Monoclinic Ti2Sn3S4Se6 from first principles

The starting structure is that of SnSe2 (P-3m1), with 2/5 of the Se replaced by S and 2/5 of the Sn replaced by Ti in one ordered arrangement.

Method
Structure relaxed by r2SCAN+D3(BJ) in our DFT code. Also run on that structure: the hybrid HSE06+D3(BJ) (our DFT code). Relaxed separately: rVV10 (our DFT code).

Computing times, on virtual CPUs of a shared AMD EPYC server
Method | k-points | One run
r2SCAN+D3(BJ) (our DFT code) | 7×3×7 | 2.9 min on 2 CPUs
r2SCAN+D3(BJ) (VASP) | 7×3×7 | not given
rVV10 (our DFT code) | 7×3×7 | 79 s on 2 CPUs
GLLB-SC (GPAW) | 7×3×7 | not given
r2SCAN-L (VASP) | 7×3×7 | not given
HISS (our DFT code) | 4×2×4 | 1.8 min on 2 CPUs
HSE06+D3(BJ) (our DFT code) | 4×2×4 | 1.7 min on 2 CPUs
One run is the wall time to compute the 15-atom cell from scratch, at fixed geometry with those k-points, plus any analysis of its bands, orbitals and charges, which differs between methods.

The formation energy's elemental references include the S8 molecule.

Properties
Property | r2SCAN+D3(BJ) | HSE06+D3(BJ) | rVV10
Band gap (eV) | 0.49 | 0.90 | 0.22
Formation energy (eV/atom) | −0.829 | n/a | −0.678
Volume per atom (Å³) | 23.52 | n/a | 24.21
Harmonic-mean electron mass (m_e) | 0.825 | n/a | n/a
Highest TO phonon at Γ (cm⁻¹) | n/a | n/a | 317

In r2SCAN+D3(BJ) the gap is indirect; the valence edge is mainly Se p. The hybrid HISS in our DFT code disagrees on the band gap, giving 1.17 eV.

Stability
At 0 K, rVV10 finds it unstable, with imaginary vibration at the zone centre (down to 43i cm⁻¹).

Structure
Monoclinic, Cm (No. 8), with a = 22.408 Å, b = 3.661 Å, c = 8.876 Å, β = 104.3°
S 2a (0.3835, 0, 0.460), 2a (0.5766, 0, 0.082), 2a (0.6177, 0, 0.525), 2a (0.7844, 0, 0.673)
Ti 2a (0.0045, 0, 0.030), 2a (0.4015, 0, 0.187)
Se 2a (0.4205, 0, 0.925), 2a (0.9830, 0, 0.290), 2a (0.0094, 0, 0.730), 2a (0.1852, 0, 0.892), 2a (0.2132, 0, 0.308), 2a (0.8205, 0, 0.104)
Sn 2a (0.5965, 0, 0.797), 2a (0.2010, 0, 0.600), 2a (0.8027, 0, 0.396)